Hexagonal Ti4GaAlN2 from first principles

The starting structure is a calculated one, made by putting other elements into a structure from the Materials Project or the Crystallography Open Database and relaxing it with the learned potential PET-OMat.

How was it computed?
Structure relaxed by r2SCAN in a DFT program. Relaxed separately: PBEsol.

Computing times, on virtual CPUs of a shared AMD EPYC server
Method | k-points | One run
r2SCAN | 14×14×3 | 49 s on 1 CPU
PBEsol | 14×14×3 | 25 s on 1 CPU
r2SCAN+SOC | 14×14×3 | 2.1 min on 1 CPU
HSE06 | 11×11×3 | 67 s on 4 CPUs
One run is the wall time to compute the 8-atom cell from scratch, at fixed geometry with those k-points, plus any analysis of its bands, orbitals and charges, which differs between methods.

The resistivity is only the part that phonons cause in a perfect, ordered crystal, by the Boltzmann equation with harmonic phonons and no thermal expansion. In tests, half of 74 compounds measured 1.1 to 2 times r2SCAN's value, or 1.2 to 2.1 times PBEsol's, in part from their defects. A quarter measured more, carbides often several times as much, and a few about a third less than was computed. The mean over directions is the inverse of the mean conductivity, and is near a polycrystal's value.

Where are the atoms?
data_Ti4GaAlN2
_symmetry_space_group_name_H-M 'P-6m2'
_symmetry_Int_Tables_number 187
_cell_length_a 2.987
_cell_length_b 2.987
_cell_length_c 13.43
_cell_angle_alpha 90
_cell_angle_beta 90
_cell_angle_gamma 120
loop_
_atom_site_label
_atom_site_fract_x
_atom_site_fract_y
_atom_site_fract_z
N1 0.3333 0.6667 0.2468
Al1 0 0 0.5
Ti1 0.6667 0.3333 0.3336
Ti2 0 0 0.161
Ga1 0.6667 0.3333 0

What does the calculation predict?
Property | r2SCAN | PBEsol
Formation energy (eV/atom) | −1.317 | −1.319
Volume per atom (Å³) | 12.97 | 12.76
Resistivity from phonons at 300 K (mean over directions), in μΩ cm | 22.5 | 21.2
Bulk modulus (GPa) | n/a | 169

It has no band gap in r2SCAN, and the states at the Fermi level are mainly Ti d. It has none in HSE06 either.

What is known of its stability?
At 0 K, r2SCAN finds no imaginary vibration in a supercell of 400 atoms.